Computed properties of CrMnBi2 (Pnnm)

CrMnBi2 was built from CrMnAs2 (Pnnm; itself made from CrAs by substitution) by replacing As by Bi.

The geometry is from PBEsol (our DFT code, 420 eV cutoff) under symmetry constraints. Single-point runs followed with r2SCAN (our DFT code) and LDA (VASP). Values from the machine-learned potential SevenNet-l3i5 follow a separate relaxation.

Computing times, on virtual CPUs of a shared Intel Xeon (Granite Rapids) server
Method | k-points | One run
PBEsol (our DFT code) | 7×6×11 | 2.1 min on 4 CPUs
LDA (VASP) | 7×6×11 | not given
r2SCAN (our DFT code) | 7×6×11 | 2 min on 4 CPUs
SevenNet-l3i5 | n/a | under 1 s on 1 CPU
One run is the wall time to compute the 8-atom cell from scratch, at fixed geometry with those k-points, plus any analysis of its bands, orbitals and charges, which differs between methods.

The formation energy's elemental references include antiferromagnetic fcc Mn. The density of states is a broadened average over interpolated bands, and can be 20% or more from the value at the Fermi level itself. Bulk CrMnBi2 was computed with parallel spins. At its relaxed geometry under PBEsol, the lower of two antiparallel starts ends about 60 meV per magnetic atom higher, and no other order was tried.

The crystal is orthorhombic, Pnnm (No. 58), with a = 5.725 Å, b = 7.205 Å, c = 4.172 Å. Its sites are Cr 2a (0, 0, 0); Mn 2d (1/2, 0, 0); Bi 4g (0.249, 0.334, 0).

Property | Method and value
Formation energy (eV/atom) | PBEsol gives 0.369, SevenNet-l3i5 gives 0.242
Spin moment per atom (μB) | PBEsol gives 1.53, r2SCAN gives 1.75, LDA gives 1.45
Volume per atom (Å³) | PBEsol gives 21.51, SevenNet-l3i5 gives 23.00
Bulk modulus (GPa) | SevenNet-l3i5 gives 48
Density of states at E_F (states/eV per atom) | PBEsol gives 0.62, r2SCAN gives 0.38, LDA gives 0.69

It has no band gap in PBEsol, and the states at the Fermi level are mainly Cr d and Mn d.

At 0 K, SevenNet-l3i5 finds no imaginary vibration in a supercell of 32 atoms. In PBEsol it is unstable against its elements.